Relaxed structures: MgNiTi2O6

One point defect at a time was put into MgNiTi2O6: Mg vacancy; Mg-on-Ti antisite (site 1 of 2); Ti-on-Ni antisite. The perfect cell has 40 atoms. Its lattice was held, and the atoms relaxed.

A neutral Mg vacancy in MgNiTi2O6 (R3), 40-atom cell, spin-polarized, relaxed in PBEsol (VASP):
{"group": "R3", "cell": {"a": 10.037, "c": 13.75}, "sites": [["Mg", "9b", 0.1668, 0.8311, 0.6882], ["Ni", "3a", 0, 0, 0.652], ["Ni", "9b", 0.1675, 0.335, 0.9874], ["O", "9b", 0.0025, 0.6566, 0.2485], ["O", "9b", 0.0119, 0.1809, 0.578], ["O", "9b", 0.0223, 0.3464, 0.0812], ["O", "9b", 0.0236, 0.8476, 0.0856], ["O", "9b", 0.1458, 0.6807, 0.0834], ["O", "9b", 0.1555, 0.1453, 0.7529], ["O", "9b", 0.1649, 0.0038, 0.2405], ["O", "9b", 0.1669, 0.4912, 0.5808], ["Ti", "3a", 0, 0, 0.159], ["Ti", "3a", 0, 0, 0.8581], ["Ti", "9b", 0.0005, 0.5008, 0.8564], ["Ti", "9b", 0.0056, 0.5045, 0.1427]]}

A neutral Ti-on-Ni antisite in MgNiTi2O6 (R3), 40-atom cell, spin-polarized, relaxed in PBEsol (VASP):
{"group": "R3", "cell": {"a": 10.037, "c": 13.75}, "sites": [["Mg", "3a", 0, 0, 0.3549], ["Mg", "9b", 0.1693, 0.3405, 0.6873], ["Ni", "9b", 0.167, 0.3349, 0.9828], ["O", "9b", 0.0046, 0.6549, 0.246], ["O", "9b", 0.0082, 0.1584, 0.2476], ["O", "9b", 0.0084, 0.1735, 0.5823], ["O", "9b", 0.0184, 0.3435, 0.0875], ["O", "9b", 0.0196, 0.843, 0.0876], ["O", "9b", 0.1533, 0.1456, 0.7482], ["O", "9b", 0.1564, 0.6738, 0.0861], ["O", "9b", 0.1723, 0.4892, 0.5792], ["Ti", "3a", 0, 0, 0.1503], ["Ti", "3a", 0, 0, 0.6444], ["Ti", "3a", 0, 0, 0.8586], ["Ti", "9b", 0.0065, 0.5077, 0.8519], ["Ti", "9b", 0.1663, 0.831, 0.4774]]}
